Relaxed structures: ScGa2Al3N6

One point defect at a time was put into ScGa2Al3N6: N vacancy (site 2 of 6); N vacancy (site 3 of 6); Sc-on-Ga antisite (site 1 of 2). The perfect cell has 36 atoms. Its lattice was held, and the atoms relaxed.

A neutral N vacancy (site 2 of 6) in ScGa2Al3N6 (Cm), 36-atom cell, spin-polarized, relaxed in PBEsol:
35
Lattice="1.849 0 -7.3093 5.8265 -4.793 0.0244 -5.8265 -4.793 -0.0244" pbc="T T T"
N -1.468 -4.812 -6.758
N 4.407 -6.391 -6.687
N 4.358 -3.177 -6.734
N 1.833 -7.983 -6.272
N 1.833 -4.798 -6.272
N 1.844 -1.598 -6.304
Al -3.085 -4.784 -5.779
Al 2.741 -3.204 -5.754
Al 2.749 -6.391 -5.744
Sc 0.001 -8 -5.274
Sc 0.001 -4.781 -5.274
Sc 0.033 -1.598 -5.218
N -0.029 -6.391 -4.079
N 5.831 -4.792 -3.977
N 0.005 -3.196 -4.001
N -2.72 -4.792 -3.881
N 3.106 -3.196 -3.857
N 3.111 -6.391 -3.842
Ga -1.772 -6.391 -3.243
Ga 4.057 -4.785 -3.206
Ga -1.77 -3.203 -3.231
Ga 1.408 -6.391 -2.825
Ga -4.389 -4.836 -2.707
Ga 1.437 -3.152 -2.682
N 1.259 -7.942 -1.693
N 1.259 -4.839 -1.693
N -1.444 -6.391 -1.308
N 4.379 -4.782 -1.264
N -1.447 -3.206 -1.288
Al -0.445 -7.975 -0.828
Al -0.445 -4.806 -0.828
Al -0.585 -1.598 -0.777
Al -3.194 -6.391 -0.511
Al 2.629 -4.791 -0.412
Al -3.197 -3.197 -0.436

A neutral N vacancy (site 3 of 6) in ScGa2Al3N6 (Cm), 36-atom cell, spin-polarized, relaxed in PBEsol:
35
Lattice="1.849 0 -7.3093 5.8265 -4.793 0.0244 -5.8265 -4.793 -0.0244" pbc="T T T"
N 4.434 -6.391 -6.672
N -1.489 -4.804 -6.728
N 4.337 -3.184 -6.703
N 1.852 -7.927 -6.275
N 1.852 -4.854 -6.275
Al -3.123 -4.745 -5.774
Al 2.789 -6.391 -5.721
Al 2.703 -3.243 -5.749
Sc 0.019 -8.003 -5.289
Sc 0.019 -4.778 -5.289
Sc 0.158 -1.598 -5.309
N -0.053 -6.391 -4.066
N -0.052 -3.182 -4.053
N 5.775 -4.807 -4.028
N -2.758 -4.794 -3.86
N 3.077 -6.391 -3.813
N 3.069 -3.194 -3.835
Ga -1.787 -6.391 -3.23
Ga 4.045 -4.801 -3.194
Ga -1.782 -3.187 -3.219
Ga 1.388 -6.391 -2.808
Ga -4.441 -4.786 -2.818
Ga 1.385 -3.202 -2.794
N 1.272 -7.981 -1.692
N 1.272 -4.801 -1.692
N 1.255 -1.598 -1.681
N -1.444 -6.391 -1.289
N -1.431 -3.202 -1.268
N 4.396 -4.786 -1.243
Al -0.437 -7.975 -0.82
Al -0.437 -4.807 -0.82
Al -0.449 -1.598 -0.819
Al -3.175 -6.391 -0.436
Al 2.654 -4.797 -0.396
Al -3.172 -3.192 -0.42

A neutral Sc-on-Ga antisite (site 1 of 2) in ScGa2Al3N6 (Cm), 36-atom cell, relaxed in PBEsol:
36
Lattice="1.849 0 -7.3093 5.8265 -4.793 0.0244 -5.8265 -4.793 -0.0244" pbc="T T T"
N 4.373 -6.391 -6.708
N -1.458 -4.778 -6.729
N 4.368 -3.211 -6.705
N 1.844 -7.986 -6.261
N 1.844 -4.795 -6.261
N 1.859 -1.598 -6.279
Al -3.086 -4.77 -5.776
Al 2.74 -3.218 -5.751
Al 2.742 -6.391 -5.736
Sc 0.019 -7.989 -5.284
Sc 0.019 -4.793 -5.284
Sc 0.026 -1.598 -5.29
N -0.046 -6.391 -4.066
N -0.052 -3.19 -4.064
N 5.774 -4.798 -4.039
N -2.785 -4.702 -3.897
N 3.041 -3.287 -3.872
N 3.087 -6.391 -3.828
Sc -1.869 -6.391 -3.161
Ga 4.044 -4.814 -3.197
Ga -1.783 -3.174 -3.222
Ga 1.4 -6.391 -2.806
Ga -4.443 -4.761 -2.839
Ga 1.384 -3.227 -2.814
N 1.27 -7.98 -1.696
N 1.27 -4.801 -1.696
N 1.325 -1.598 -1.726
N 4.412 -4.795 -1.258
N -1.414 -3.194 -1.283
N -1.406 -6.391 -1.148
Al -0.429 -7.986 -0.791
Al -0.429 -4.795 -0.791
Al -0.413 -1.598 -0.834
Al -3.169 -6.391 -0.391
Al 2.663 -4.799 -0.415
Al -3.164 -3.189 -0.44
